Relaxed structures: InGa5As3Sb3

One point defect at a time was put into InGa5As3Sb3: Ga vacancy (site 3 of 5); Ga vacancy (site 5 of 5); Sb vacancy (site 1 of 3). The perfect cell has 24 atoms. Its lattice was held, and the atoms relaxed.

InGa5As3Sb3 (Pmm2), relaxed in PBEsol (our DFT code):
{"group": "Pmm2", "cell": {"a": 4.211, "b": 4.217, "c": 17.867}, "sites": [["As", "1b", 0, 0.5, 0.0853], ["As", "1c", 0.5, 0, 0.2359], ["As", "1c", 0.5, 0, 0.9347], ["Ga", "1a", 0, 0, 0.0102], ["Ga", "1a", 0, 0, 0.3116], ["Ga", "1d", 0.5, 0.5, 0.1606], ["Ga", "1d", 0.5, 0.5, 0.4862], ["Ga", "1d", 0.5, 0.5, 0.8591], ["In", "1a", 0, 0, 0.6727], ["Sb", "1b", 0, 0.5, 0.3989], ["Sb", "1b", 0, 0.5, 0.7722], ["Sb", "1c", 0.5, 0, 0.5727]]}

InGa5As3Sb3 (Pmm2), relaxed in GAM (VASP):
{"group": "Pmm2", "cell": {"a": 4.351, "b": 4.353, "c": 18.476}, "sites": [["As", "1b", 0, 0.5, 0.0852], ["As", "1c", 0.5, 0, 0.2368], ["As", "1c", 0.5, 0, 0.9336], ["Ga", "1a", 0, 0, 0.0096], ["Ga", "1a", 0, 0, 0.313], ["Ga", "1d", 0.5, 0.5, 0.1609], ["Ga", "1d", 0.5, 0.5, 0.4869], ["Ga", "1d", 0.5, 0.5, 0.8574], ["In", "1a", 0, 0, 0.6724], ["Sb", "1b", 0, 0.5, 0.3999], ["Sb", "1b", 0, 0.5, 0.7709], ["Sb", "1c", 0.5, 0, 0.5734]]}

A neutral Ga vacancy (site 3 of 5) in InGa5As3Sb3 (Pmm2), 24-atom cell, relaxed in PBEsol (our DFT code):
23
Lattice="4.211 4.2167 0 4.211 -4.2167 0 -4.211 0 -17.8673" pbc="T T T"
As -2.105 0.016 -16.679
As 2.106 -0.016 -16.679
Ga 2.105 -2.108 -15.255
Ga 2.105 2.108 -15.331
Sb -0.037 -2.108 -13.691
Sb 0.037 2.108 -13.691
In 0 0 -11.824
In 4.211 0 -11.824
Sb 2.105 -3.846 -9.901
Sb 2.105 -0.371 -9.901
Ga 2.105 2.108 -8.73
Sb 3.918 -2.108 -7.372
Sb 4.504 2.108 -7.372
Ga 0 0 -5.737
Ga 4.211 0 -5.737
As 2.105 0.036 -4.339
As 6.316 -0.036 -4.339
Ga 2.105 -2.108 -2.987
Ga 2.105 2.108 -2.926
As 4.199 -2.108 -1.573
As 4.223 2.108 -1.573
Ga 0 0 -0.198
Ga 4.211 0 -0.198

A neutral Ga vacancy (site 5 of 5) in InGa5As3Sb3 (Pmm2), 24-atom cell, relaxed in PBEsol (our DFT code):
23
Lattice="4.211 4.2167 0 4.211 -4.2167 0 -4.211 0 -17.8673" pbc="T T T"
As -2.105 0.019 -16.828
As 2.105 -0.019 -16.828
Ga 2.105 -2.108 -15.453
Ga 2.105 2.108 -15.492
Sb -0.012 -2.108 -13.851
Sb 0.012 2.108 -13.851
In 0 0 -12.037
In 4.211 0 -12.037
Sb -2.105 0.022 -10.176
Sb 2.106 -0.022 -10.176
Ga 2.105 2.108 -8.617
Ga 2.106 -2.108 -8.545
Sb 4.244 -2.108 -6.99
Sb 4.178 2.108 -6.99
Ga 0 0 -5.337
Ga 4.211 0 -5.337
As 2.105 -0.102 -4.004
As 6.316 0.102 -4.004
Ga 2.105 2.108 -2.878
As 4.129 -2.108 -1.734
As 4.293 2.108 -1.734
Ga 0 0 -0.386
Ga 4.211 0 -0.386

A neutral Ga vacancy (site 5 of 5) in InGa5As3Sb3 (Pmm2), 24-atom cell, relaxed in GAM (VASP):
23
Lattice="4.3511 4.3527 0 4.3511 -4.3527 0 -4.3511 0 -18.4761" pbc="T T T"
As -2.176 -0.01 -17.311
As 2.176 0.01 -17.311
Ga 2.176 -2.176 -15.924
Ga 2.176 2.176 -15.905
Sb 0.006 -2.176 -14.272
Sb -0.006 2.176 -14.272
In 0 0 -12.446
In 4.351 0 -12.446
Sb -2.176 0.002 -10.559
Sb 2.176 -0.002 -10.559
Ga 2.176 -2.176 -8.932
Ga 2.176 2.176 -8.939
Sb 4.358 -2.176 -7.319
Sb 4.344 2.176 -7.319
Ga 0 0 -5.633
Ga 4.351 0 -5.633
As 2.176 -0.039 -4.27
As 6.527 0.039 -4.27
Ga 2.176 2.176 -3.062
As 4.428 -2.176 -1.652
As 4.274 2.176 -1.652
Ga 0 0 -0.293
Ga 4.351 0 -0.293

A neutral Ga vacancy (site 5 of 5) in InGa5As3Sb3 (Pmm2), 24-atom cell, relaxed in r2SCAN (our DFT code):
23
Lattice="4.2242 4.2225 0 4.2242 -4.2225 0 -4.2242 0 -17.9252" pbc="T T T"
As -2.112 -0.002 -16.837
As 2.112 0.002 -16.837
Ga 2.112 -2.111 -15.49
Ga 2.112 2.111 -15.481
Sb 0.002 -2.111 -13.881
Sb -0.002 2.111 -13.881
In 0 0 -12.076
In 4.224 0 -12.076
Sb -2.112 0.009 -10.224
Sb 2.112 -0.009 -10.224
Ga 2.112 2.111 -8.654
Ga 2.112 -2.111 -8.622
Sb 4.242 -2.111 -7.058
Sb 4.206 2.111 -7.058
Ga 0 0 -5.409
Ga 4.224 0 -5.409
As 2.112 -0.07 -4.092
As 6.336 0.07 -4.092
Ga 2.112 2.111 -2.953
As 4.252 -2.111 -1.647
As 4.197 2.111 -1.647
Ga 0 0 -0.326
Ga 4.224 0 -0.326

A neutral Sb vacancy (site 1 of 3) in InGa5As3Sb3 (Pmm2), 24-atom cell, relaxed in PBEsol (our DFT code):
23
Lattice="4.211 4.2167 0 4.211 -4.2167 0 -4.211 0 -17.8673" pbc="T T T"
As -2.08 -0.166 -16.479
As 2.064 -0.166 -16.479
Ga 2.162 -2.29 -15.076
Ga 2.032 1.927 -15.076
Sb -0.008 2.322 -13.415
In -0.008 -3.022 -13.175
In -0.008 -0.15 -11.817
Sb 2.605 0.061 -10.455
Sb 5.8 0.061 -10.455
Ga 2.136 -2.082 -8.857
Ga 2.059 2.135 -8.857
Sb 4.203 -2.189 -7.198
Sb 4.203 2.173 -7.249
Ga 4.203 -0.01 -5.682
Ga -0.008 -0.043 -5.543
As 2.125 -0.056 -4.212
As 6.28 -0.056 -4.212
Ga 2.103 -2.179 -2.817
Ga 2.091 2.038 -2.817
As 4.203 -2.224 -1.419
As 4.203 2.022 -1.423
Ga 4.203 -0.105 -0.059
Ga 4.203 4.096 0.001

A neutral Sb vacancy (site 1 of 3) in InGa5As3Sb3 (Pmm2), 24-atom cell, relaxed in GAM (VASP):
23
Lattice="4.3511 4.3527 0 4.3511 -4.3527 0 -4.3511 0 -18.4761" pbc="T T T"
As -2.163 -0.153 -17.14
As 2.146 -0.153 -17.14
Ga 2.27 -2.347 -15.719
Ga 2.064 2.006 -15.719
Sb -0.009 2.334 -14.006
In 4.343 1.147 -13.461
In -0.009 0.024 -12.124
Sb 2.59 0.035 -10.68
Sb 6.095 0.035 -10.68
Ga 2.198 -2.172 -9.058
Ga 2.136 2.181 -9.058
Sb 4.343 -2.248 -7.385
Sb 4.343 2.211 -7.42
Ga 4.343 -0.024 -5.827
Ga -0.009 -0.046 -5.735
As 2.181 -0.059 -4.355
As 6.504 -0.059 -4.355
Ga 2.171 -2.25 -2.939
Ga 2.164 2.103 -2.939
As 4.343 -2.277 -1.526
As 4.343 2.086 -1.516
Ga 4.343 -0.106 -0.122
Ga 4.343 4.245 -0.096

A neutral Sb vacancy (site 1 of 3) in InGa5As3Sb3 (Pmm2), 24-atom cell, relaxed in r2SCAN (our DFT code):
23
Lattice="4.2242 4.2225 0 4.2242 -4.2225 0 -4.2242 0 -17.9252" pbc="T T T"
As -2.088 -0.175 -16.567
As 2.071 -0.175 -16.567
Ga 2.163 -2.305 -15.167
Ga 2.044 1.918 -15.167
Sb -0.008 2.295 -13.528
In -0.008 -3.038 -13.202
In -0.008 -0.126 -11.854
Sb 2.568 0.075 -10.442
Sb 5.864 0.075 -10.442
Ga 2.142 -2.07 -8.847
Ga 2.065 2.152 -8.847
Sb 4.216 -2.179 -7.195
Sb 4.216 2.175 -7.243
Ga 4.216 -0.007 -5.674
Ga -0.008 -0.036 -5.553
As 2.127 -0.055 -4.217
As 6.305 -0.055 -4.217
Ga 2.109 -2.183 -2.828
Ga 2.098 2.039 -2.828
As 4.216 -2.229 -1.437
As 4.216 2.018 -1.44
Ga 4.216 -0.111 -0.078
Ga 4.216 4.095 -0.026
